Relaxed structures: CuAl3

In CuAl3, every Cu atom was replaced by Ru, Rh or Ag. Each began in the structure of CuAl3, and the atoms and the lattice relaxed within its symmetry.

CuAl3 (C2/c), relaxed in r2SCAN (our DFT code):
{"group": "C2/c", "cell": {"a": 5.475, "b": 11.018, "c": 4.743, "beta": 124.75}, "sites": [["Al", "4e", 0, 0.0722, 0.75], ["Al", "4e", 0, 0.1906, 0.25], ["Al", "4e", 0, 0.4392, 0.25], ["Cu", "4e", 0, 0.3159, 0.75]]}

CuAl3 (C2/c), relaxed in PBEsol (our DFT code):
{"group": "C2/c", "cell": {"a": 5.484, "b": 11.021, "c": 4.755, "beta": 124.84}, "sites": [["Al", "4e", 0, 0.0737, 0.75], ["Al", "4e", 0, 0.1909, 0.25], ["Al", "4e", 0, 0.4395, 0.25], ["Cu", "4e", 0, 0.316, 0.75]]}

CuAl3 (C2/c), relaxed in N12 (VASP):
{"group": "C2/c", "cell": {"a": 5.478, "b": 10.964, "c": 4.732, "beta": 124.97}, "sites": [["Al", "4e", 0, 0.0694, 0.75], ["Al", "4e", 0, 0.1902, 0.25], ["Al", "4e", 0, 0.439, 0.25], ["Cu", "4e", 0, 0.3145, 0.75]]}

CuAl3 (C2/c), relaxed in r2SCAN+SOC (our DFT code):
{"group": "C2/c", "cell": {"a": 5.473, "b": 11.019, "c": 4.743, "beta": 124.73}, "sites": [["Al", "4e", 0, 0.0722, 0.75], ["Al", "4e", 0, 0.1906, 0.25], ["Al", "4e", 0, 0.4392, 0.25], ["Cu", "4e", 0, 0.316, 0.75]]}

CuAl3 (C2/c), relaxed in HISS (our DFT code):
{"group": "C2/c", "cell": {"a": 5.559, "b": 11.038, "c": 4.659, "beta": 122.78}, "sites": [["Al", "4e", 0, 0.0689, 0.75], ["Al", "4e", 0, 0.1918, 0.25], ["Al", "4e", 0, 0.4381, 0.25], ["Cu", "4e", 0, 0.3159, 0.75]]}

CuAl3 (C2/c), relaxed in HSE06 (our DFT code):
{"group": "C2/c", "cell": {"a": 5.57, "b": 11.079, "c": 4.668, "beta": 122.73}, "sites": [["Al", "4e", 0, 0.0693, 0.75], ["Al", "4e", 0, 0.192, 0.25], ["Al", "4e", 0, 0.4382, 0.25], ["Cu", "4e", 0, 0.3159, 0.75]]}

CuAl3 (C2/c), relaxed in optB88-vdW (CP2K):
{"group": "C2/c", "cell": {"a": 5.551, "b": 11.193, "c": 4.814, "beta": 124.88}, "sites": [["Al", "4e", 0, 0.0733, 0.75], ["Al", "4e", 0, 0.1905, 0.25], ["Al", "4e", 0, 0.439, 0.25], ["Cu", "4e", 0, 0.3166, 0.75]]}

RuAl3 (C2/c), unstable to distortion according to a learned potential, relaxed in r2SCAN (our DFT code):
{"group": "C2/c", "cell": {"a": 5.203, "b": 11.481, "c": 4.716, "beta": 122.23}, "sites": [["Al", "4e", 0, 0.097, 0.75], ["Al", "4e", 0, 0.2076, 0.25], ["Al", "4e", 0, 0.444, 0.25], ["Ru", "4e", 0, 0.3336, 0.75]]}

RuAl3 (C2/c), unstable to distortion according to a learned potential, relaxed in PBEsol (our DFT code):
{"group": "C2/c", "cell": {"a": 5.196, "b": 11.509, "c": 4.704, "beta": 122.22}, "sites": [["Al", "4e", 0, 0.0972, 0.75], ["Al", "4e", 0, 0.2077, 0.25], ["Al", "4e", 0, 0.4443, 0.25], ["Ru", "4e", 0, 0.3332, 0.75]]}

RuAl3 (C2/c), unstable to distortion according to a learned potential, relaxed in N12 (VASP):
{"group": "C2/c", "cell": {"a": 5.161, "b": 11.644, "c": 4.684, "beta": 121.83}, "sites": [["Al", "4e", 0, 0.1011, 0.75], ["Al", "4e", 0, 0.212, 0.25], ["Al", "4e", 0, 0.4479, 0.25], ["Ru", "4e", 0, 0.3332, 0.75]]}

RuAl3 (C2/c), unstable to distortion according to a learned potential, relaxed in r2SCAN+SOC (our DFT code):
{"group": "C2/c", "cell": {"a": 5.24, "b": 11.383, "c": 4.7, "beta": 122.47}, "sites": [["Al", "4e", 0, 0.0922, 0.75], ["Al", "4e", 0, 0.206, 0.25], ["Al", "4e", 0, 0.4432, 0.25], ["Ru", "4e", 0, 0.3328, 0.75]]}

RuAl3 (C2/c), unstable to distortion according to a learned potential, relaxed in HISS (our DFT code):
{"group": "C2/c", "cell": {"a": 5.129, "b": 11.534, "c": 4.733, "beta": 122.07}, "sites": [["Al", "4e", 0, 0.1052, 0.75], ["Al", "4e", 0, 0.209, 0.25], ["Al", "4e", 0, 0.4452, 0.25], ["Ru", "4e", 0, 0.3345, 0.75]]}

RuAl3 (C2/c), unstable to distortion according to a learned potential, relaxed in HSE06 (our DFT code):
{"group": "C2/c", "cell": {"a": 5.143, "b": 11.586, "c": 4.746, "beta": 121.98}, "sites": [["Al", "4e", 0, 0.1051, 0.75], ["Al", "4e", 0, 0.209, 0.25], ["Al", "4e", 0, 0.4452, 0.25], ["Ru", "4e", 0, 0.3347, 0.75]]}

RhAl3 (C2/c), relaxed in PBEsol (our DFT code):
{"group": "C2/c", "cell": {"a": 5.363, "b": 11.11, "c": 4.63, "beta": 122.41}, "sites": [["Al", "4e", 0, 0.0817, 0.75], ["Al", "4e", 0, 0.1967, 0.25], ["Al", "4e", 0, 0.4407, 0.25], ["Rh", "4e", 0, 0.3256, 0.75]]}

RhAl3 (C2/c), relaxed in N12 (VASP):
{"group": "C2/c", "cell": {"a": 5.466, "b": 10.821, "c": 4.672, "beta": 123.73}, "sites": [["Al", "4e", 0, 0.0753, 0.75], ["Al", "4e", 0, 0.1913, 0.25], ["Al", "4e", 0, 0.4392, 0.25], ["Rh", "4e", 0, 0.3239, 0.75]]}

RhAl3 (C2/c), relaxed in r2SCAN+SOC (our DFT code):
{"group": "C2/c", "cell": {"a": 5.399, "b": 11.034, "c": 4.637, "beta": 122.68}, "sites": [["Al", "4e", 0, 0.0796, 0.75], ["Al", "4e", 0, 0.1955, 0.25], ["Al", "4e", 0, 0.4403, 0.25], ["Rh", "4e", 0, 0.3254, 0.75]]}

RhAl3 (C2/c), relaxed in HISS (our DFT code):
{"group": "C2/c", "cell": {"a": 5.336, "b": 11.095, "c": 4.614, "beta": 122.17}, "sites": [["Al", "4e", 0, 0.0835, 0.75], ["Al", "4e", 0, 0.1988, 0.25], ["Al", "4e", 0, 0.4415, 0.25], ["Rh", "4e", 0, 0.3262, 0.75]]}

RhAl3 (C2/c), relaxed in HSE06 (our DFT code):
{"group": "C2/c", "cell": {"a": 5.34, "b": 11.174, "c": 4.625, "beta": 122.1}, "sites": [["Al", "4e", 0, 0.0841, 0.75], ["Al", "4e", 0, 0.1989, 0.25], ["Al", "4e", 0, 0.4416, 0.25], ["Rh", "4e", 0, 0.3265, 0.75]]}

RhAl3 (C2/c), relaxed in optB88-vdW (CP2K) (doubtful: it relaxed to a cell whose proportions differ from the given one's by over 8%):
{"group": "C2/c", "cell": {"a": 5.233, "b": 11.682, "c": 4.708, "beta": 121.61}, "sites": [["Al", "4e", 0, 0.093, 0.75], ["Al", "4e", 0, 0.2011, 0.25], ["Al", "4e", 0, 0.4425, 0.25], ["Rh", "4e", 0, 0.3297, 0.75]]}

AgAl3 (C2/c), relaxed in r2SCAN (our DFT code):
{"group": "C2/c", "cell": {"a": 5.663, "b": 11.524, "c": 4.879, "beta": 124.69}, "sites": [["Ag", "4e", 0, 0.3177, 0.75], ["Al", "4e", 0, 0.0611, 0.75], ["Al", "4e", 0, 0.1864, 0.25], ["Al", "4e", 0, 0.4362, 0.25]]}

AgAl3 (C2/c), relaxed in PBEsol (our DFT code):
{"group": "C2/c", "cell": {"a": 5.663, "b": 11.487, "c": 4.88, "beta": 124.72}, "sites": [["Ag", "4e", 0, 0.3176, 0.75], ["Al", "4e", 0, 0.063, 0.75], ["Al", "4e", 0, 0.1867, 0.25], ["Al", "4e", 0, 0.4364, 0.25]]}

AgAl3 (C2/c), relaxed in N12 (VASP):
{"group": "C2/c", "cell": {"a": 5.68, "b": 11.457, "c": 4.892, "beta": 125.12}, "sites": [["Ag", "4e", 0, 0.3171, 0.75], ["Al", "4e", 0, 0.0605, 0.75], ["Al", "4e", 0, 0.1872, 0.25], ["Al", "4e", 0, 0.437, 0.25]]}

AgAl3 (C2/c), relaxed in r2SCAN+SOC (our DFT code):
{"group": "C2/c", "cell": {"a": 5.657, "b": 11.526, "c": 4.877, "beta": 124.63}, "sites": [["Ag", "4e", 0, 0.3177, 0.75], ["Al", "4e", 0, 0.0611, 0.75], ["Al", "4e", 0, 0.1864, 0.25], ["Al", "4e", 0, 0.4363, 0.25]]}

AgAl3 (C2/c), relaxed in HISS (our DFT code):
{"group": "C2/c", "cell": {"a": 5.712, "b": 11.547, "c": 4.785, "beta": 122.58}, "sites": [["Ag", "4e", 0, 0.3163, 0.75], ["Al", "4e", 0, 0.0592, 0.75], ["Al", "4e", 0, 0.1871, 0.25], ["Al", "4e", 0, 0.4364, 0.25]]}

AgAl3 (C2/c), relaxed in HSE06 (our DFT code):
{"group": "C2/c", "cell": {"a": 5.728, "b": 11.569, "c": 4.792, "beta": 122.52}, "sites": [["Ag", "4e", 0, 0.3165, 0.75], ["Al", "4e", 0, 0.0596, 0.75], ["Al", "4e", 0, 0.1873, 0.25], ["Al", "4e", 0, 0.4364, 0.25]]}

AgAl3 (C2/c), held on the lattice of CuAl3, relaxed in r2SCAN (our DFT code):
{"group": "C2/c", "cell": {"a": 5.475, "b": 11.012, "c": 4.747, "beta": 124.79}, "sites": [["Ag", "4e", 0, 0.3174, 0.75], ["Al", "4e", 0, 0.061, 0.75], ["Al", "4e", 0, 0.1861, 0.25], ["Al", "4e", 0, 0.436, 0.25]]}

AgAl3 (C2/c), held on the lattice of CuAl3, relaxed in PBEsol (our DFT code):
{"group": "C2/c", "cell": {"a": 5.486, "b": 11.018, "c": 4.755, "beta": 124.85}, "sites": [["Ag", "4e", 0, 0.3174, 0.75], ["Al", "4e", 0, 0.0622, 0.75], ["Al", "4e", 0, 0.1863, 0.25], ["Al", "4e", 0, 0.4361, 0.25]]}

AgAl3 (C2/c), held on the lattice of CuAl3, relaxed in N12 (VASP):
{"group": "C2/c", "cell": {"a": 5.479, "b": 10.96, "c": 4.733, "beta": 124.97}, "sites": [["Ag", "4e", 0, 0.3156, 0.75], ["Al", "4e", 0, 0.0615, 0.75], ["Al", "4e", 0, 0.1871, 0.25], ["Al", "4e", 0, 0.4369, 0.25]]}

AgAl3 (C2/c), held on the lattice of CuAl3, relaxed in r2SCAN+SOC (our DFT code):
{"group": "C2/c", "cell": {"a": 5.473, "b": 11.02, "c": 4.743, "beta": 124.74}, "sites": [["Ag", "4e", 0, 0.3174, 0.75], ["Al", "4e", 0, 0.061, 0.75], ["Al", "4e", 0, 0.1861, 0.25], ["Al", "4e", 0, 0.436, 0.25]]}

AgAl3 (C2/c), held on the lattice of CuAl3, relaxed in HISS (our DFT code):
{"group": "C2/c", "cell": {"a": 5.561, "b": 11.037, "c": 4.661, "beta": 122.81}, "sites": [["Ag", "4e", 0, 0.3159, 0.75], ["Al", "4e", 0, 0.0596, 0.75], ["Al", "4e", 0, 0.1865, 0.25], ["Al", "4e", 0, 0.4361, 0.25]]}

AgAl3 (C2/c), held on the lattice of CuAl3, relaxed in HSE06 (our DFT code):
{"group": "C2/c", "cell": {"a": 5.573, "b": 11.07, "c": 4.671, "beta": 122.76}, "sites": [["Ag", "4e", 0, 0.3161, 0.75], ["Al", "4e", 0, 0.06, 0.75], ["Al", "4e", 0, 0.1866, 0.25], ["Al", "4e", 0, 0.4361, 0.25]]}
